Tetragonal Li2Ag2TiS4 from first principles

The starting structure is a calculated one, made by putting other elements into a structure from the Materials Project or the Crystallography Open Database and relaxing it with the learned potential PET-OMat.

How was it computed?
Our DFT code relaxed the cell in r2SCAN, with our DFT code's soft PAW datasets, plane waves to 500 eV, Gaussian smearing of 0.02 eV. That geometry also served for the hybrid HSE06 (VASP). A copy was also relaxed with PBEsol (our DFT code).

Computing times, on virtual CPUs of a shared AMD EPYC server
Method | k-points | One run
r2SCAN (our DFT code) | 6×6×6 | 56 s on 1 CPU
PBEsol (our DFT code) | 6×6×6 | 38 s on 1 CPU
r2SCAN+D3(BJ) (our DFT code) | 6×6×6 | 40 s on 1 CPU
HSE06 (VASP) | 4×4×4 | not given
DD-r2SCANH (VASP) | 4×4×4 | not given
PBEsol+DMFT (w2dynamics) | 6×6×6 | not given
One run is the wall time to compute the 9-atom cell from scratch, at fixed geometry with those k-points, plus any analysis of its bands, orbitals and charges, which differs between methods. One run of DD-r2SCANH (VASP) leaves out the run for its permittivity. DMFT's k-points and times are for primitive cells, which can have fewer atoms, and one run covers its bands and all the iterations of its loop.

The formation energy's elemental references include the S8 molecule.

What does the calculation predict?
Band gap (eV): r2SCAN gives 1.78, HSE06 gives 2.46, PBEsol gives 1.50
Formation energy (eV/atom): r2SCAN gives −1.089, PBEsol gives −0.955
Volume per atom (Å³): r2SCAN gives 21.06, PBEsol gives 20.23
Mean static permittivity: r2SCAN gives 7.7, PBEsol gives 8.2

In r2SCAN the gap is indirect; the valence edge is mainly S p and Ag d; the conduction edge is mainly Ti d. The machine-learned potential PET-OMAD-S+D3(BJ) disagrees on the volume per atom, giving 18.67 Å³. Dynamical mean-field theory (PBEsol+DMFT in w2dynamics; U = 3.7 eV and J = 0.57 eV on Ti d; a static U of 3 eV on S p) describes the paramagnet at 600 K. Such results depend on U and J, and a gap is typically 0.6 eV off. The paramagnet is an insulator, whose states are 1% Ti d just below the gap and 72% just above. It has a gap of about 1.5 eV and no large unscreened d moment.

What is known of its stability?
At 0 K, r2SCAN finds no imaginary vibration at the zone centre.

Where are the atoms?
The crystal is tetragonal (I-42m). Its primitive cell in extended XYZ format, in Å:
9
Lattice="-2.9672 2.9672 5.3831 2.9672 -2.9672 5.3831 2.9672 2.9672 -5.3831" pbc="T T T"
Li 0 0 3.115
Li 0 0 7.651
S -1.687 1.687 6.787
S 1.687 1.687 3.979
S 1.687 -1.687 6.787
S 1.28 1.28 -1.404
Ti 0 0 0
Ag 2.967 0 0
Ag 0 2.967 0